Computed properties of Ti4Nb7Mo (I4/mmm)

Ti4Nb7Mo was modelled from TaMo2 (P4/mmm) by replacing 87.5% of the Mo by Nb in an ordered pattern, then replacing Ta by Ti.

How was it computed?
The DFT code relaxed the cell in PBEsol, with the DFT code's soft PAW datasets, plane waves to 420 eV, Gaussian smearing of 0.1 eV. A copy was also relaxed with the hybrid HSE06, the machine-learned potential SevenNet-l3i5 and r2SCAN.

Computing times, on virtual CPUs of a shared AMD EPYC server
Method | k-points | One run
PBEsol | 6×6×6 | 43 s on 1 CPU
r2SCAN | 6×6×6 | 57 s on 1 CPU
HSE06 | 6×6×6 | 50 s on 8 CPUs
SevenNet-l3i5 | n/a | under 1 s on 1 CPU
One run is the wall time to compute the 12-atom cell from scratch, at fixed geometry with those k-points, plus any analysis of its bands, orbitals and charges, which differs between methods.

HSE06 tends to make a metal's bands too wide and its moments too large, so a GGA is often nearer to measurement. The density of states is a broadened average over interpolated bands, and can be 20% or more from the value at the Fermi level itself.

Where are the atoms?
data_Ti4Nb7Mo
_symmetry_space_group_name_H-M 'I4/mmm'
_symmetry_Int_Tables_number 139
_cell_length_a 4.569
_cell_length_b 4.569
_cell_length_c 19.366
_cell_angle_alpha 90
_cell_angle_beta 90
_cell_angle_gamma 90
loop_
_atom_site_label
_atom_site_fract_x
_atom_site_fract_y
_atom_site_fract_z
Mo1 0 0 0
Nb1 0 0 0.5
Nb2 0 0.5 0.25
Nb3 0 0.5 0.081
Ti1 0 0 0.1681
Ti2 0 0 0.3317

What does the calculation predict?
Formation energy (eV/atom): PBEsol gives 0.024, HSE06 gives 0.080, SevenNet-l3i5 gives −0.011, r2SCAN gives 0.039
Volume per atom (Å³): PBEsol gives 16.85, HSE06 gives 17.30, SevenNet-l3i5 gives 17.59, r2SCAN gives 17.40
Bulk modulus (GPa): SevenNet-l3i5 gives 149
Density of states within 0.4 eV of E_F (states/eV per atom): PBEsol gives 1.53, HSE06 gives 1.27, r2SCAN gives 1.52
Highest phonon at Γ (cm⁻¹): PBEsol gives 227, HSE06 gives 219, SevenNet-l3i5 gives 187, r2SCAN gives 221

It has no band gap in PBEsol, and the states at the Fermi level are mainly Nb d and Ti d. It has none in HSE06 either.

What is known of its stability?
At 0 K, PBEsol finds it unstable, with imaginary vibration at the zone centre (down to 33i cm⁻¹). In PBEsol it is unstable against its elements.